Relaxed structures: PbCd2Se3

In PbCd2Se3, every Se atom was replaced by S or Te. Each began in the structure of PbCd2Se3, and the atoms and the lattice relaxed within its symmetry.

PbCd2Se3 (P3m1), unstable to distortion according to a learned potential, relaxed in HSE06 (VASP):
{"group": "P3m1", "cell": {"a": 4.384, "c": 23.246}, "sites": [["Cd", "1b", "1/3", "2/3", 0.6668], ["Cd", "1c", "2/3", "1/3", 0.1672], ["Cd", "1c", "2/3", "1/3", 0.5164], ["Cd", "1c", "2/3", "1/3", 0.8176], ["Pb", "1b", "1/3", "2/3", 0.3432], ["Pb", "1b", "1/3", "2/3", 0.9942], ["Se", "1b", "1/3", "2/3", 0.1309], ["Se", "1b", "1/3", "2/3", 0.4799], ["Se", "1b", "1/3", "2/3", 0.7838], ["Se", "1c", "2/3", "1/3", 0.2838], ["Se", "1c", "2/3", "1/3", 0.6329], ["Se", "1c", "2/3", "1/3", 0.9348]]}

PbCd2Se3 (P3m1), unstable to distortion according to a learned potential, relaxed in PBEsol (VASP):
{"group": "P3m1", "cell": {"a": 4.339, "c": 23.018}, "sites": [["Cd", "1b", "1/3", "2/3", 0.667], ["Cd", "1c", "2/3", "1/3", 0.1673], ["Cd", "1c", "2/3", "1/3", 0.5164], ["Cd", "1c", "2/3", "1/3", 0.8181], ["Pb", "1b", "1/3", "2/3", 0.344], ["Pb", "1b", "1/3", "2/3", 0.9952], ["Se", "1b", "1/3", "2/3", 0.1305], ["Se", "1b", "1/3", "2/3", 0.4794], ["Se", "1b", "1/3", "2/3", 0.7835], ["Se", "1c", "2/3", "1/3", 0.2833], ["Se", "1c", "2/3", "1/3", 0.6325], ["Se", "1c", "2/3", "1/3", 0.9345]]}

PbCd2Se3 (P3m1), unstable to distortion according to a learned potential, relaxed in r2SCAN (VASP):
{"group": "P3m1", "cell": {"a": 4.372, "c": 23.257}, "sites": [["Cd", "1b", "1/3", "2/3", 0.667], ["Cd", "1c", "2/3", "1/3", 0.1673], ["Cd", "1c", "2/3", "1/3", 0.5167], ["Cd", "1c", "2/3", "1/3", 0.8176], ["Pb", "1b", "1/3", "2/3", 0.3437], ["Pb", "1b", "1/3", "2/3", 0.9945], ["Se", "1b", "1/3", "2/3", 0.1308], ["Se", "1b", "1/3", "2/3", 0.48], ["Se", "1b", "1/3", "2/3", 0.7835], ["Se", "1c", "2/3", "1/3", 0.2834], ["Se", "1c", "2/3", "1/3", 0.6329], ["Se", "1c", "2/3", "1/3", 0.9342]]}

PbCd2Se3 (P3m1), unstable to distortion according to a learned potential, relaxed in N12 (VASP):
{"group": "P3m1", "cell": {"a": 4.36, "c": 23.094}, "sites": [["Cd", "1b", "1/3", "2/3", 0.6665], ["Cd", "1c", "2/3", "1/3", 0.1677], ["Cd", "1c", "2/3", "1/3", 0.5157], ["Cd", "1c", "2/3", "1/3", 0.8179], ["Pb", "1b", "1/3", "2/3", 0.3435], ["Pb", "1b", "1/3", "2/3", 0.9948], ["Se", "1b", "1/3", "2/3", 0.1313], ["Se", "1b", "1/3", "2/3", 0.4795], ["Se", "1b", "1/3", "2/3", 0.7836], ["Se", "1c", "2/3", "1/3", 0.2841], ["Se", "1c", "2/3", "1/3", 0.6322], ["Se", "1c", "2/3", "1/3", 0.9349]]}

PbCd2S3 (P3m1), unstable to distortion according to a learned potential, relaxed in PBEsol (VASP):
{"group": "P3m1", "cell": {"a": 4.169, "c": 22.033}, "sites": [["Cd", "1b", "1/3", "2/3", 0.6666], ["Cd", "1c", "2/3", "1/3", 0.1671], ["Cd", "1c", "2/3", "1/3", 0.5168], ["Cd", "1c", "2/3", "1/3", 0.817], ["Pb", "1b", "1/3", "2/3", 0.3441], ["Pb", "1b", "1/3", "2/3", 0.9944], ["S", "1b", "1/3", "2/3", 0.1314], ["S", "1b", "1/3", "2/3", 0.481], ["S", "1b", "1/3", "2/3", 0.7834], ["S", "1c", "2/3", "1/3", 0.2833], ["S", "1c", "2/3", "1/3", 0.6331], ["S", "1c", "2/3", "1/3", 0.9336]]}

PbCd2S3 (P3m1), unstable to distortion according to a learned potential, relaxed in r2SCAN (VASP):
{"group": "P3m1", "cell": {"a": 4.204, "c": 22.267}, "sites": [["Cd", "1b", "1/3", "2/3", 0.6666], ["Cd", "1c", "2/3", "1/3", 0.167], ["Cd", "1c", "2/3", "1/3", 0.5172], ["Cd", "1c", "2/3", "1/3", 0.8165], ["Pb", "1b", "1/3", "2/3", 0.3438], ["Pb", "1b", "1/3", "2/3", 0.9937], ["S", "1b", "1/3", "2/3", 0.1316], ["S", "1b", "1/3", "2/3", 0.4816], ["S", "1b", "1/3", "2/3", 0.7834], ["S", "1c", "2/3", "1/3", 0.2834], ["S", "1c", "2/3", "1/3", 0.6336], ["S", "1c", "2/3", "1/3", 0.9333]]}

PbCd2S3 (P3m1), unstable to distortion according to a learned potential, relaxed in N12 (VASP):
{"group": "P3m1", "cell": {"a": 4.176, "c": 22.044}, "sites": [["Cd", "1b", "1/3", "2/3", 0.6665], ["Cd", "1c", "2/3", "1/3", 0.167], ["Cd", "1c", "2/3", "1/3", 0.5168], ["Cd", "1c", "2/3", "1/3", 0.8166], ["Pb", "1b", "1/3", "2/3", 0.3434], ["Pb", "1b", "1/3", "2/3", 0.9935], ["S", "1b", "1/3", "2/3", 0.1319], ["S", "1b", "1/3", "2/3", 0.4816], ["S", "1b", "1/3", "2/3", 0.7837], ["S", "1c", "2/3", "1/3", 0.2836], ["S", "1c", "2/3", "1/3", 0.6335], ["S", "1c", "2/3", "1/3", 0.9336]]}

PbCd2Te3 (P3m1), unstable to distortion according to a learned potential, relaxed in HSE06 (VASP):
{"group": "P3m1", "cell": {"a": 4.659, "c": 24.934}, "sites": [["Cd", "1b", "1/3", "2/3", 0.6673], ["Cd", "1c", "2/3", "1/3", 0.1673], ["Cd", "1c", "2/3", "1/3", 0.516], ["Cd", "1c", "2/3", "1/3", 0.8187], ["Pb", "1b", "1/3", "2/3", 0.3434], ["Pb", "1b", "1/3", "2/3", 0.9952], ["Te", "1b", "1/3", "2/3", 0.1306], ["Te", "1b", "1/3", "2/3", 0.4788], ["Te", "1b", "1/3", "2/3", 0.7838], ["Te", "1c", "2/3", "1/3", 0.2834], ["Te", "1c", "2/3", "1/3", 0.6321], ["Te", "1c", "2/3", "1/3", 0.9351]]}

PbCd2Te3 (P3m1), unstable to distortion according to a learned potential, relaxed in r2SCAN (VASP):
{"group": "P3m1", "cell": {"a": 4.652, "c": 24.952}, "sites": [["Cd", "1b", "1/3", "2/3", 0.6675], ["Cd", "1c", "2/3", "1/3", 0.1675], ["Cd", "1c", "2/3", "1/3", 0.5162], ["Cd", "1c", "2/3", "1/3", 0.8187], ["Pb", "1b", "1/3", "2/3", 0.3438], ["Pb", "1b", "1/3", "2/3", 0.9955], ["Te", "1b", "1/3", "2/3", 0.1305], ["Te", "1b", "1/3", "2/3", 0.4788], ["Te", "1b", "1/3", "2/3", 0.7836], ["Te", "1c", "2/3", "1/3", 0.2831], ["Te", "1c", "2/3", "1/3", 0.632], ["Te", "1c", "2/3", "1/3", 0.9347]]}

PbCd2Te3 (P3m1), unstable to distortion according to a learned potential, relaxed in N12 (VASP):
{"group": "P3m1", "cell": {"a": 4.634, "c": 24.764}, "sites": [["Cd", "1b", "1/3", "2/3", 0.6674], ["Cd", "1c", "2/3", "1/3", 0.1676], ["Cd", "1c", "2/3", "1/3", 0.5157], ["Cd", "1c", "2/3", "1/3", 0.8187], ["Pb", "1b", "1/3", "2/3", 0.3435], ["Pb", "1b", "1/3", "2/3", 0.9953], ["Te", "1b", "1/3", "2/3", 0.1307], ["Te", "1b", "1/3", "2/3", 0.4786], ["Te", "1b", "1/3", "2/3", 0.7838], ["Te", "1c", "2/3", "1/3", 0.2834], ["Te", "1c", "2/3", "1/3", 0.6318], ["Te", "1c", "2/3", "1/3", 0.9351]]}

PbCd2S3 (P3m1), held on the lattice of PbCd2Se3, relaxed in HSE06 (VASP):
{"group": "P3m1", "cell": {"a": 4.384, "c": 23.246}, "sites": [["Cd", "1b", "1/3", "2/3", 0.6657], ["Cd", "1c", "2/3", "1/3", 0.1665], ["Cd", "1c", "2/3", "1/3", 0.5192], ["Cd", "1c", "2/3", "1/3", 0.8128], ["Pb", "1b", "1/3", "2/3", 0.3398], ["Pb", "1b", "1/3", "2/3", 0.9869], ["S", "1b", "1/3", "2/3", 0.1348], ["S", "1b", "1/3", "2/3", 0.4874], ["S", "1b", "1/3", "2/3", 0.784], ["S", "1c", "2/3", "1/3", 0.2853], ["S", "1c", "2/3", "1/3", 0.6368], ["S", "1c", "2/3", "1/3", 0.9324]]}

PbCd2S3 (P3m1), held on the lattice of PbCd2Se3, relaxed in PBEsol (VASP):
{"group": "P3m1", "cell": {"a": 4.339, "c": 23.018}, "sites": [["Cd", "1b", "1/3", "2/3", 0.6663], ["Cd", "1c", "2/3", "1/3", 0.1669], ["Cd", "1c", "2/3", "1/3", 0.5189], ["Cd", "1c", "2/3", "1/3", 0.8143], ["Pb", "1b", "1/3", "2/3", 0.3407], ["Pb", "1b", "1/3", "2/3", 0.9888], ["S", "1b", "1/3", "2/3", 0.1339], ["S", "1b", "1/3", "2/3", 0.4857], ["S", "1b", "1/3", "2/3", 0.7837], ["S", "1c", "2/3", "1/3", 0.2844], ["S", "1c", "2/3", "1/3", 0.6357], ["S", "1c", "2/3", "1/3", 0.9324]]}

PbCd2S3 (P3m1), held on the lattice of PbCd2Se3, relaxed in r2SCAN (VASP):
{"group": "P3m1", "cell": {"a": 4.372, "c": 23.255}, "sites": [["Cd", "1b", "1/3", "2/3", 0.6659], ["Cd", "1c", "2/3", "1/3", 0.1667], ["Cd", "1c", "2/3", "1/3", 0.5197], ["Cd", "1c", "2/3", "1/3", 0.8129], ["Pb", "1b", "1/3", "2/3", 0.3404], ["Pb", "1b", "1/3", "2/3", 0.9874], ["S", "1b", "1/3", "2/3", 0.1347], ["S", "1b", "1/3", "2/3", 0.4875], ["S", "1b", "1/3", "2/3", 0.7836], ["S", "1c", "2/3", "1/3", 0.2847], ["S", "1c", "2/3", "1/3", 0.6367], ["S", "1c", "2/3", "1/3", 0.9316]]}

PbCd2S3 (P3m1), held on the lattice of PbCd2Se3, relaxed in N12 (VASP):
{"group": "P3m1", "cell": {"a": 4.359, "c": 23.095}, "sites": [["Cd", "1b", "1/3", "2/3", 0.6659], ["Cd", "1c", "2/3", "1/3", 0.1667], ["Cd", "1c", "2/3", "1/3", 0.5192], ["Cd", "1c", "2/3", "1/3", 0.8125], ["Pb", "1b", "1/3", "2/3", 0.3396], ["Pb", "1b", "1/3", "2/3", 0.9866], ["S", "1b", "1/3", "2/3", 0.1354], ["S", "1b", "1/3", "2/3", 0.4878], ["S", "1b", "1/3", "2/3", 0.7839], ["S", "1c", "2/3", "1/3", 0.2853], ["S", "1c", "2/3", "1/3", 0.6369], ["S", "1c", "2/3", "1/3", 0.9321]]}
